Relaxed structures: CaVAsO6

Biaxial strain was applied to CaVAsO6 in the (001) plane. Positive strain is tensile. Indices refer to the conventional cell of the ordered crystal (Cm). The atoms and the rest of the lattice relaxed, so that the only stress is the imposed one.

CaVAsO6 (Cm), -1% biaxial strain in the (001) plane, relaxed in r2SCAN (VASP):
{"group": "Cm", "cell": {"a": 10.25, "b": 3.672, "c": 6.945, "beta": 103.7}, "sites": [["As", "2a", 0.2326, 0, 0.1731], ["Ca", "2a", 0.4979, 0.5, 0.4802], ["O", "2a", 0.0786, 0, 0.2057], ["O", "2a", 0.1403, 0.5, 0.6362], ["O", "2a", 0.2519, 0.5, 0.1115], ["O", "2a", 0.258, 0, 0.9202], ["O", "2a", 0.363, 0, 0.3724], ["O", "2a", 0.409, 0.5, 0.7654], ["V", "2a", 0.2686, 0.5, 0.8353]]}

CaVAsO6 (Cm), -1% biaxial strain in the (001) plane, relaxed in PBEsol (Quantum ESPRESSO):
{"group": "Cm", "cell": {"a": 10.371, "b": 3.677, "c": 6.947, "beta": 103.36}, "sites": [["As", "2a", 0.2362, 0, 0.177], ["Ca", "2a", 0.4986, 0.5, 0.4811], ["O", "2a", 0.083, 0, 0.2133], ["O", "2a", 0.1358, 0.5, 0.6376], ["O", "2a", 0.2553, 0, 0.9162], ["O", "2a", 0.257, 0.5, 0.1116], ["O", "2a", 0.3685, 0, 0.3749], ["O", "2a", 0.401, 0.5, 0.7562], ["V", "2a", 0.2646, 0.5, 0.8321]]}

CaVAsO6 (Cm), -0.5% biaxial strain in the (001) plane, relaxed in r2SCAN (VASP):
{"group": "Cm", "cell": {"a": 10.301, "b": 3.691, "c": 6.919, "beta": 103.72}, "sites": [["As", "2a", 0.2335, 0, 0.1735], ["Ca", "2a", 0.4977, 0.5, 0.48], ["O", "2a", 0.0806, 0, 0.207], ["O", "2a", 0.1392, 0.5, 0.6363], ["O", "2a", 0.2526, 0.5, 0.1124], ["O", "2a", 0.2574, 0, 0.9196], ["O", "2a", 0.3643, 0, 0.372], ["O", "2a", 0.407, 0.5, 0.7641], ["V", "2a", 0.2676, 0.5, 0.8351]]}

CaVAsO6 (Cm), -0.5% biaxial strain in the (001) plane, relaxed in PBEsol (Quantum ESPRESSO):
{"group": "Cm", "cell": {"a": 10.423, "b": 3.695, "c": 6.922, "beta": 103.4}, "sites": [["As", "2a", 0.2371, 0, 0.1773], ["Ca", "2a", 0.4983, 0.5, 0.4808], ["O", "2a", 0.085, 0, 0.215], ["O", "2a", 0.1347, 0.5, 0.6382], ["O", "2a", 0.2551, 0, 0.9158], ["O", "2a", 0.2573, 0.5, 0.1123], ["O", "2a", 0.3699, 0, 0.3741], ["O", "2a", 0.3989, 0.5, 0.7544], ["V", "2a", 0.2637, 0.5, 0.832]]}

CaVAsO6 (Cm), +0.5% biaxial strain in the (001) plane, relaxed in r2SCAN (VASP):
{"group": "Cm", "cell": {"a": 10.405, "b": 3.728, "c": 6.869, "beta": 103.78}, "sites": [["As", "2a", 0.2354, 0, 0.1743], ["Ca", "2a", 0.4973, 0.5, 0.4795], ["O", "2a", 0.0845, 0, 0.2099], ["O", "2a", 0.137, 0.5, 0.6366], ["O", "2a", 0.2537, 0.5, 0.1139], ["O", "2a", 0.2564, 0, 0.9184], ["O", "2a", 0.367, 0, 0.3711], ["O", "2a", 0.403, 0.5, 0.7614], ["V", "2a", 0.2657, 0.5, 0.8348]]}

CaVAsO6 (Cm), +0.5% biaxial strain in the (001) plane, relaxed in PBEsol (Quantum ESPRESSO):
{"group": "Cm", "cell": {"a": 10.528, "b": 3.732, "c": 6.872, "beta": 103.46}, "sites": [["As", "2a", 0.2389, 0, 0.178], ["Ca", "2a", 0.4979, 0.5, 0.4803], ["O", "2a", 0.0891, 0, 0.2185], ["O", "2a", 0.1324, 0.5, 0.6394], ["O", "2a", 0.2546, 0, 0.9149], ["O", "2a", 0.2579, 0.5, 0.1138], ["O", "2a", 0.3728, 0, 0.3725], ["O", "2a", 0.3946, 0.5, 0.7508], ["V", "2a", 0.2619, 0.5, 0.8319]]}

CaVAsO6 (Cm), +1% biaxial strain in the (001) plane, relaxed in r2SCAN (VASP):
{"group": "Cm", "cell": {"a": 10.457, "b": 3.746, "c": 6.843, "beta": 103.83}, "sites": [["As", "2a", 0.2362, 0, 0.1747], ["Ca", "2a", 0.4971, 0.5, 0.4793], ["O", "2a", 0.0864, 0, 0.2112], ["O", "2a", 0.136, 0.5, 0.6369], ["O", "2a", 0.2543, 0.5, 0.1147], ["O", "2a", 0.2559, 0, 0.9178], ["O", "2a", 0.3682, 0, 0.3707], ["O", "2a", 0.4011, 0.5, 0.76], ["V", "2a", 0.2648, 0.5, 0.8347]]}

CaVAsO6 (Cm), +1% biaxial strain in the (001) plane, relaxed in PBEsol (Quantum ESPRESSO):
{"group": "Cm", "cell": {"a": 10.58, "b": 3.751, "c": 6.846, "beta": 103.49}, "sites": [["As", "2a", 0.2399, 0, 0.1784], ["Ca", "2a", 0.4976, 0.5, 0.48], ["O", "2a", 0.0912, 0, 0.2205], ["O", "2a", 0.1312, 0.5, 0.6401], ["O", "2a", 0.2543, 0, 0.9144], ["O", "2a", 0.2583, 0.5, 0.1145], ["O", "2a", 0.3742, 0, 0.3717], ["O", "2a", 0.3924, 0.5, 0.7487], ["V", "2a", 0.2609, 0.5, 0.8317]]}

CaVAsO6 (Cm), +1% biaxial strain in the (001) plane, other dimensions held, relaxed in r2SCAN (VASP):
{"group": "Cm", "cell": {"a": 10.457, "b": 3.746, "c": 6.898, "beta": 103.88}, "sites": [["As", "2a", 0.2368, 0, 0.174], ["Ca", "2a", 0.4973, 0.5, 0.4792], ["O", "2a", 0.0877, 0, 0.2134], ["O", "2a", 0.1346, 0.5, 0.6399], ["O", "2a", 0.2543, 0.5, 0.1136], ["O", "2a", 0.256, 0, 0.9185], ["O", "2a", 0.3693, 0, 0.3679], ["O", "2a", 0.3996, 0.5, 0.7583], ["V", "2a", 0.2643, 0.5, 0.8351]]}

CaVAsO6 (Cm), +1% biaxial strain in the (001) plane, other dimensions held, relaxed in PBEsol (Quantum ESPRESSO):
{"group": "Cm", "cell": {"a": 10.58, "b": 3.751, "c": 6.9, "beta": 103.57}, "sites": [["As", "2a", 0.2405, 0, 0.1776], ["Ca", "2a", 0.4979, 0.5, 0.4799], ["O", "2a", 0.0926, 0, 0.2227], ["O", "2a", 0.1298, 0.5, 0.643], ["O", "2a", 0.2544, 0, 0.9151], ["O", "2a", 0.2583, 0.5, 0.1133], ["O", "2a", 0.3754, 0, 0.369], ["O", "2a", 0.3908, 0.5, 0.7471], ["V", "2a", 0.2604, 0.5, 0.8322]]}
